CdCu3S4 (P3m1)

CdCu3S4 was built from CdZn3S4 (P3m1; itself made from ZnS by substitution) by replacing Zn by Cu.

Method
Structure relaxed by PBEsol in the program VASP. Relaxed separately: the machine-learned potential PET-MAD-S 1.6.

Computing times, on virtual CPUs of a shared server
Method | k-points | One run
PBEsol (VASP) | 12×12×3 | 4.1 min on 1 CPU
LAK (VASP) | 12×12×3 | 8.9 min on 4 CPUs
PET-MAD-S 1.6 | n/a | under 1 s on 1 CPU
One run is the wall time to compute the 8-atom cell from scratch, at fixed geometry with those k-points, plus any analysis of its bands, orbitals and charges, which differs between methods.

The density of states is a broadened average over interpolated bands, and can be 20% or more from the value at the Fermi level itself. The formation energy's elemental references include the S8 molecule.

Properties
Formation energy (eV/atom): PBEsol gives −0.254, PET-MAD-S 1.6 gives −0.361
Volume per atom (Å³): PBEsol gives 18.55, PET-MAD-S 1.6 gives 18.98
Bulk modulus (GPa): PET-MAD-S 1.6 gives 79
Density of states at E_F (states/eV per atom): PBEsol gives 0.67
Shear modulus (GPa): PET-MAD-S 1.6 gives 18
Highest phonon at Γ (cm⁻¹): PET-MAD-S 1.6 gives 331

It has no band gap in PBEsol, and the states at the Fermi level are mainly Cu d and S p.

Stability
At 0 K, local-orbital LDA in the program SIESTA finds no imaginary vibration at the zone centre.

Structure
The crystal is trigonal (P3m1). Its primitive cell in JSON:
{"lattice_angstrom": [[3.6945, 0.0, 0.0], [-1.8472, 3.1995, 0.0], [0.0, 0.0, 12.5544]], "species": ["S", "S", "S", "S", "Cu", "Cu", "Cu", "Cd"], "fractional": [[0.0, 0.0, 0.9597], [0.6667, 0.3333, 0.4254], [0.3333, 0.6667, 0.6622], [0.3333, 0.6667, 0.1924], [0.6667, 0.3333, 0.2477], [0.3333, 0.6667, 0.486], [0.3333, 0.6667, 0.0138], [0.0, 0.0, 0.7628]]}